Relaxed structures: WMo7N8

The amount of Bi in WMo7N8 was varied, by putting it in place of one Mo atom (site 4 of 4) in cells of 48 and 16 atoms. In each cell the atoms and the lattice relaxed.

WMo7N8 (P-6m2), relaxed in PBE (VASP):
{"group": "P-6m2", "cell": {"a": 2.862, "c": 22.862}, "sites": [["Mo", "1a", 0, 0, 0], ["Mo", "2g", 0, 0, 0.1247], ["Mo", "2g", 0, 0, 0.2494], ["Mo", "2g", 0, 0, 0.3735], ["N", "2h", "1/3", "2/3", 0.0602], ["N", "2h", "1/3", "2/3", 0.4406], ["N", "2i", "2/3", "1/3", 0.1893], ["N", "2i", "2/3", "1/3", 0.3101], ["W", "1b", 0, 0, 0.5]]}

Bi substituting for Mo (site 4 of 4) in WMo7N8 (P-6m2), 4.76% Bi, relaxed in PBE (VASP):
{"group": "P31m", "cell": {"a": 4.949, "c": 24.509}, "sites": [["Bi", "1a", 0, 0, 0.3934], ["Mo", "1a", 0, 0, 0.1099], ["Mo", "1a", 0, 0, 0.2282], ["Mo", "1a", 0, 0, 0.6427], ["Mo", "1a", 0, 0, 0.7597], ["Mo", "1a", 0, 0, 0.876], ["Mo", "1a", 0, 0, 0.9927], ["Mo", "2b", "1/3", "2/3", 0.1085], ["Mo", "2b", "1/3", "2/3", 0.2243], ["Mo", "2b", "1/3", "2/3", 0.3371], ["Mo", "2b", "1/3", "2/3", 0.6424], ["Mo", "2b", "1/3", "2/3", 0.7595], ["Mo", "2b", "1/3", "2/3", 0.8759], ["Mo", "2b", "1/3", "2/3", 0.9924], ["N", "3c", 0, 0.3321, 0.169], ["N", "3c", 0, 0.3327, 0.7038], ["N", "3c", 0, 0.3335, 0.8162], ["N", "3c", 0, 0.3423, 0.2801], ["N", "3c", 0, 0.6637, 0.5833], ["N", "3c", 0, 0.6664, 0.0487], ["N", "3c", 0, 0.6664, 0.9365], ["N", "3c", 0, 0.6725, 0.4757], ["W", "1a", 0, 0, 0.5281], ["W", "2b", "1/3", "2/3", 0.5244]]}

Bi substituting for Mo (site 4 of 4) in WMo7N8 (P-6m2), 14.3% Bi, relaxed in PBE (VASP):
16
Lattice="2.9121 0 0 -1.456 2.5219 0 0 0 24.0759" pbc="T T T"
Mo 0.079 0.056 0.188
N 0.079 1.737 1.558
Mo 0.079 0.056 3.013
N 1.535 0.897 4.475
Mo 0.079 0.056 5.841
N 1.535 0.897 7.208
Mo 0.079 0.056 8.659
N 0.079 1.737 10.138
W 0.079 0.056 11.503
N 0.079 1.737 12.728
Bi 0.079 1.737 15.092
N 1.535 0.897 17.401
Mo 0.079 0.056 18.618
N 1.535 0.897 20.009
Mo 0.079 0.056 21.432
N 0.079 1.737 22.912
